Relaxed structures: Sn3GeO4

Sheets with different numbers of (001) layers were taken from layered Sn3GeO4, stacked as in the bulk. Each sheet stands free in vacuum, and its atoms and in-plane lattice relaxed.

Sn3GeO4 (I4mm), relaxed in rev-vdW-DF2 (VASP):
{"group": "I4mm", "cell": {"a": 5.35, "c": 9.531}, "sites": [["Ge", "2a", 0, 0, 0.605], ["O", "8c", 0.2452, 0.2452, 0.5029], ["Sn", "2a", 0, 0, 0.1266], ["Sn", "4b", 0, 0.5, 0.3783]]}

A sheet of Sn3GeO4 (I4mm), 1 layer, unstable to distortion according to a learned potential, relaxed in rev-vdW-DF2 (VASP):
8
Lattice="5.303 0 0 0 5.303 0 0 0 15.3675" pbc="T T F"
Sn 3.977 2.652 6.465
Ge 1.326 0 6.68
O 0.023 1.303 7.683
O 2.629 1.303 7.683
O 0.023 4 7.683
O 2.629 4 7.683
Sn 3.977 0 8.89
Sn 1.326 2.652 8.89

A sheet of Sn3GeO4 (I4mm), 2 layers, relaxed in rev-vdW-DF2 (VASP):
16
Lattice="5.3249 0 0 0 5.3249 0 0 0 20.138" pbc="T T F"
Sn 3.994 2.662 6.454
Ge 1.331 0 6.667
O 0.023 1.308 7.662
O 2.639 1.308 7.662
O 0.023 4.017 7.662
O 2.639 4.017 7.662
Sn 3.994 0 8.857
Sn 1.331 2.662 8.857
Sn 1.331 0 11.276
Ge 3.994 2.662 11.486
O 2.688 1.356 12.473
O 5.3 1.356 12.473
O 2.688 3.969 12.473
O 5.3 3.969 12.473
Sn 3.994 0 13.671
Sn 1.331 2.662 13.671
